Tetragonal Sr2BiVO6 from first principles

This crystal was derived from Pb2SbVO6 (Pmm2; itself made from PbTiO3 by substitution) by replacing Pb by Sr, then replacing Sb by Bi.

The geometry is from PBEsol (VASP, 520 eV cutoff) under symmetry constraints. Single-point runs followed with PBE+U (GPAW; U = 3.25 eV on V 3d). Values from the machine-learned potential MACE-MPA-0 follow a separate relaxation.

Computing times, on virtual CPUs of a shared server
Method | k-points | One run
PBEsol (VASP) | 9×4×9 | not given
PBE+U (GPAW) | 9×4×9 | 7.2 min on 4 CPUs
r2SCAN+rVV10 (VASP) | 9×4×9 | not given
MACE-MPA-0 | n/a | under 1 s on 1 CPU
One run is the wall time to compute the 10-atom cell from scratch, at fixed geometry with those k-points, plus any analysis of its bands, orbitals and charges, which differs between methods.

A machine-learned potential finds that this structure, once disturbed, distorts and gains at least 158 meV per atom. PBEsol often misses the gap of magnetic compounds like this one. Bulk Sr2BiVO6 was computed with parallel spins. At its relaxed geometry under PBEsol, one antiparallel start ends about 50 meV per magnetic atom lower, so the moment, gap and stability given are not the ground state's.

The crystal is tetragonal (P4/mmm). Its primitive cell in extended XYZ format, in Å:
10
Lattice="0 4.1424 0 8.1185 0 0 0 0 -4.1424" pbc="T T T"
O 5.861 2.071 -1.914
O 0 0 -1.914
O 0 2.071 -3.985
O 2.258 2.071 -1.914
O 4.059 0 -1.914
O 4.059 2.071 -3.985
V 4.059 2.071 -1.914
Bi 0 2.071 -1.914
Sr 5.811 0 -3.985
Sr 2.307 0 -3.985

Property | Method and value
Formation energy (eV/atom) | PBEsol gives −2.237
Spin moment per atom (μB) | PBEsol gives 0.09, PBE+U gives 0.10
Volume per atom (Å³) | PBEsol gives 13.93, MACE-MPA-0 gives 14.53
Bulk modulus (GPa) | MACE-MPA-0 gives 123

It has no band gap in PBEsol, and the states at the Fermi level are mainly V d.

At 0 K, MACE-MPA-0 finds it unstable, with imaginary vibration at the zone centre (down to 134i cm⁻¹).